Relaxed structures: Zr4CrZn3

Films of Zr4CrZn3 with (110) faces were cut to different thicknesses. Each has the bulk's composition, and bare surfaces. The in-plane lattice was held at the bulk's, and all atoms relaxed.

Zr4CrZn3 (P4/mmm), relaxed in r2SCAN:
{"group": "P4/mmm", "cell": {"a": 3.301, "c": 13.242}, "sites": [["Cr", "1c", 0.5, 0.5, 0], ["Zn", "1d", 0.5, 0.5, 0.5], ["Zn", "2h", 0.5, 0.5, 0.2453], ["Zr", "2g", 0, 0, 0.115], ["Zr", "2g", 0, 0, 0.372]]}

The (110) surface of Zr4CrZn3 (P4/mmm), 4.6 Å film, spin-polarized, relaxed in PBEsol:
16
Lattice="13.0821 0 0 0 4.6263 0 0 0 15.313" pbc="T T F"
Zn 6.541 0 6.123
Zr 1.475 2.313 6.52
Zr 11.607 2.313 6.52
Zn 3.231 0 6.632
Zn 9.851 0 6.632
Zr 5.076 2.313 6.606
Zr 8.006 2.313 6.606
Cr 0 0 6.752
Cr 0 2.313 8.561
Zr 5.076 0 8.707
Zr 8.006 0 8.707
Zn 3.231 2.313 8.681
Zn 9.851 2.313 8.681
Zr 1.475 0 8.793
Zr 11.607 0 8.793
Zn 6.541 2.313 9.19

The (110) surface of Zr4CrZn3 (P4/mmm), 6.9 Å film, spin-polarized, relaxed in PBEsol:
24
Lattice="13.0821 0 0 0 4.6263 0 0 0 17.626" pbc="T T F"
Zn 3.153 0 6.489
Zn 6.541 0 6.456
Zn 9.929 0 6.489
Zr 1.453 2.313 6.456
Zr 11.63 2.313 6.456
Cr 0 0 6.672
Zr 4.825 2.313 6.691
Zr 8.258 2.313 6.691
Zr 1.527 0 8.813
Zr 4.858 0 8.813
Zr 8.225 0 8.813
Zr 11.555 0 8.813
Cr 0 2.313 8.813
Zn 3.01 2.313 8.813
Zn 6.541 2.313 8.813
Zn 10.073 2.313 8.813
Zr 4.825 2.313 10.935
Zr 8.258 2.313 10.935
Cr 0 0 10.954
Zn 3.153 0 11.137
Zn 9.929 0 11.137
Zn 6.541 0 11.17
Zr 1.453 2.313 11.17
Zr 11.63 2.313 11.17

The (110) surface of Zr4CrZn3 (P4/mmm), 6.9 Å film, spin-polarized, relaxed in r2SCAN (doubtful):
24
Lattice="13.2431 0 0 0 4.6687 0 0 0 17.626" pbc="T T F"
Zn 3.27 0 6.382
Zn 6.622 0 6.408
Zn 9.973 0 6.382
Zr 1.615 2.334 6.415
Zr 11.628 2.334 6.415
Zr 4.915 2.334 6.597
Zr 8.328 2.334 6.597
Cr 0 0 6.692
Zr 1.698 0 8.813
Zr 4.962 0 8.813
Zr 8.282 0 8.813
Zr 11.545 0 8.813
Cr 0 2.334 8.813
Zn 3.177 2.334 8.813
Zn 6.622 2.334 8.813
Zn 10.066 2.334 8.813
Cr 0 0 10.934
Zr 4.915 2.334 11.029
Zr 8.328 2.334 11.029
Zn 3.27 0 11.244
Zn 6.622 0 11.218
Zn 9.973 0 11.244
Zr 1.615 2.334 11.211
Zr 11.628 2.334 11.211

The (110) surface of Zr4CrZn3 (P4/mmm), 9.3 Å film, spin-polarized, relaxed in PBEsol:
32
Lattice="13.0821 0 0 0 4.6263 0 0 0 19.9391" pbc="T T F"
Zn 6.541 0 6.416
Zr 1.476 2.313 6.492
Zr 11.606 2.313 6.492
Zn 3.217 0 6.563
Zn 9.865 0 6.563
Zr 4.938 2.313 6.559
Zr 8.145 2.313 6.559
Cr 0 0 6.703
Cr 0 2.313 8.711
Zn 3.169 2.313 8.75
Zn 9.913 2.313 8.75
Zr 4.873 0 8.848
Zr 8.209 0 8.848
Zn 6.541 2.313 8.831
Zr 1.544 0 8.853
Zr 11.538 0 8.853
Zn 6.541 0 11.108
Zr 1.544 2.313 11.086
Zr 4.873 2.313 11.091
Zr 8.209 2.313 11.091
Zr 11.538 2.313 11.086
Cr 0 0 11.229
Zn 3.169 0 11.189
Zn 9.913 0 11.189
Cr 0 2.313 13.236
Zr 1.476 0 13.447
Zr 4.938 0 13.38
Zr 8.145 0 13.38
Zr 11.606 0 13.447
Zn 3.217 2.313 13.376
Zn 9.865 2.313 13.376
Zn 6.541 2.313 13.523

The (110) surface of Zr4CrZn3 (P4/mmm), 11.6 Å film, spin-polarized, relaxed in PBEsol:
40
Lattice="13.0821 0 0 0 4.6263 0 0 0 22.2521" pbc="T T F"
Zn 6.541 0 6.311
Zr 1.473 2.313 6.494
Zr 11.609 2.313 6.494
Zn 3.204 0 6.565
Zn 9.878 0 6.565
Zr 4.959 2.313 6.571
Zr 8.123 2.313 6.571
Cr 0 0 6.695
Cr 0 2.313 8.708
Zr 4.902 0 8.802
Zr 8.18 0 8.802
Zn 3.176 2.313 8.776
Zn 9.906 2.313 8.776
Zr 1.539 0 8.86
Zr 11.543 0 8.86
Zn 6.541 2.313 8.883
Cr 0 0 11.126
Zn 3.232 0 11.126
Zn 6.541 0 11.126
Zn 9.85 0 11.126
Zr 1.523 2.313 11.126
Zr 4.841 2.313 11.126
Zr 8.241 2.313 11.126
Zr 11.56 2.313 11.126
Zr 1.539 0 13.393
Zr 11.543 0 13.393
Zn 6.541 2.313 13.369
Zr 4.902 0 13.451
Zr 8.18 0 13.451
Cr 0 2.313 13.544
Zn 3.176 2.313 13.476
Zn 9.906 2.313 13.476
Cr 0 0 15.557
Zn 3.204 0 15.687
Zn 9.878 0 15.687
Zr 4.959 2.313 15.681
Zr 8.123 2.313 15.681
Zr 1.473 2.313 15.758
Zr 11.609 2.313 15.758
Zn 6.541 0 15.941
